Relaxed structures: MnCo4Pd

In MnCo4Pd, one Pd atom in 6 was replaced by Pt or Au. All runs used one cell of 36 atoms, in which the atoms and the lattice relaxed.

Pt substituting for Pd in MnCo4Pd (P2/m), 1 in 6, spin-polarized, relaxed in r2SCAN:
{"group": "P2/m", "cell": {"a": 7.513, "b": 7.932, "c": 7.843, "beta": 110.39}, "sites": [["Co", "2m", 0.2476, 0, 0.595], ["Co", "2m", 0.2552, 0, 0.9054], ["Co", "2n", 0.0052, 0.5, 0.6595], ["Co", "2n", 0.4926, 0.5, 0.8402], ["Co", "4o", 0.0056, 0.1654, 0.659], ["Co", "4o", 0.2454, 0.3335, 0.5947], ["Co", "4o", 0.2521, 0.3327, 0.9052], ["Co", "4o", 0.4942, 0.1675, 0.8406], ["Mn", "2m", 0.2511, 0, 0.2492], ["Mn", "4o", 0.2502, 0.333, 0.2509], ["Pd", "1h", 0.5, 0.5, 0.5], ["Pd", "2i", 0, 0.166, 0], ["Pd", "2l", 0.5, 0.1667, 0.5], ["Pt", "1b", 0, 0.5, 0]]}

Pt substituting for Pd in MnCo4Pd (P2/m), 1 in 6, spin-polarized, relaxed in PBEsol:
{"group": "P2/m", "cell": {"a": 7.518, "b": 7.692, "c": 7.664, "beta": 109.67}, "sites": [["Co", "2m", 0.243, 0, 0.5924], ["Co", "2m", 0.2578, 0, 0.9077], ["Co", "2n", 0.003, 0.5, 0.6602], ["Co", "2n", 0.4957, 0.5, 0.8395], ["Co", "4o", 0.0027, 0.166, 0.6597], ["Co", "4o", 0.2422, 0.3334, 0.5921], ["Co", "4o", 0.2571, 0.3333, 0.9082], ["Co", "4o", 0.497, 0.167, 0.8399], ["Mn", "2m", 0.2507, 0, 0.25], ["Mn", "4o", 0.2503, 0.3334, 0.2501], ["Pd", "1h", 0.5, 0.5, 0.5], ["Pd", "2i", 0, 0.1657, 0], ["Pd", "2l", 0.5, 0.1668, 0.5], ["Pt", "1b", 0, 0.5, 0]]}

Au substituting for Pd in MnCo4Pd (P2/m), 1 in 6, spin-polarized, relaxed in r2SCAN:
{"group": "P2/m", "cell": {"a": 7.546, "b": 7.925, "c": 7.838, "beta": 110.33}, "sites": [["Au", "1b", 0, 0.5, 0], ["Co", "2m", 0.2449, 0, 0.5939], ["Co", "2m", 0.2547, 0, 0.9058], ["Co", "2n", 0.0065, 0.5, 0.6592], ["Co", "2n", 0.4935, 0.5, 0.8394], ["Co", "4o", 0.0063, 0.1666, 0.6597], ["Co", "4o", 0.2456, 0.3331, 0.5939], ["Co", "4o", 0.2579, 0.3318, 0.9059], ["Co", "4o", 0.494, 0.1658, 0.8397], ["Mn", "2m", 0.2496, 0, 0.2504], ["Mn", "4o", 0.2528, 0.3319, 0.2521], ["Pd", "1h", 0.5, 0.5, 0.5], ["Pd", "2i", 0, 0.1652, 0], ["Pd", "2l", 0.5, 0.1661, 0.5]]}

Au substituting for Pd in MnCo4Pd (P2/m), 1 in 6, spin-polarized, relaxed in PBEsol:
{"group": "P2/m", "cell": {"a": 7.532, "b": 7.709, "c": 7.671, "beta": 109.54}, "sites": [["Au", "1b", 0, 0.5, 0], ["Co", "2m", 0.2423, 0, 0.5919], ["Co", "2m", 0.2577, 0, 0.9076], ["Co", "2n", 0.0029, 0.5, 0.6586], ["Co", "2n", 0.4969, 0.5, 0.8397], ["Co", "4o", 0.0032, 0.1665, 0.6599], ["Co", "4o", 0.2428, 0.3331, 0.5922], ["Co", "4o", 0.2599, 0.3317, 0.9076], ["Co", "4o", 0.497, 0.166, 0.8397], ["Mn", "2m", 0.2498, 0, 0.2504], ["Mn", "4o", 0.2523, 0.3316, 0.2524], ["Pd", "1h", 0.5, 0.5, 0.5], ["Pd", "2i", 0, 0.1651, 0], ["Pd", "2l", 0.5, 0.1661, 0.5]]}
